Crystal record: Hf4ZnSi (I422)

The starting structure is that of Hf2Ga (I4/mcm), with Ga replaced by equal parts of Zn and Si in one ordered arrangement.

We optimised the atoms and lattice with plane-wave PBE in Quantum ESPRESSO, keeping the symmetry. For comparison we relaxed it with the machine-learned potential PET-OMAD-S.

Computing times, on virtual CPUs of a shared server
Method | k-points | One run
PBE (Quantum ESPRESSO) | 10×10×10 | 2.2 min on 8 CPUs
PET-OMAD-S | n/a | under 1 s on 1 CPU
One run is the wall time to compute the 6-atom cell from scratch, at fixed geometry with those k-points, plus any analysis of its bands, orbitals and charges, which differs between methods.

The density of states is a broadened average over interpolated bands, and can be 20% or more from the value at the Fermi level itself.

data_Hf4ZnSi
_symmetry_space_group_name_H-M 'I422'
_symmetry_Int_Tables_number 97
_cell_length_a 6.628
_cell_length_b 6.628
_cell_length_c 5.262
_cell_angle_alpha 90
_cell_angle_beta 90
_cell_angle_gamma 90
loop_
_atom_site_label
_atom_site_fract_x
_atom_site_fract_y
_atom_site_fract_z
Si1 0 0 0.5
Zn1 0 0 0
Hf1 0.1551 0.3449 0.25

At 0 K, PET-OMAD-S finds no imaginary vibration in a supercell of 48 atoms.

Method | Formation energy (eV/atom) | Volume per atom (Å³) | Bulk modulus (GPa) | Density of states at E_F (states/eV per atom)
PBE | −0.413 | 19.26 | n/a | 1.03
PET-OMAD-S | −0.468 | 18.54 | 116 | n/a

It has no band gap in PBE, and the states at the Fermi level are mainly Hf d.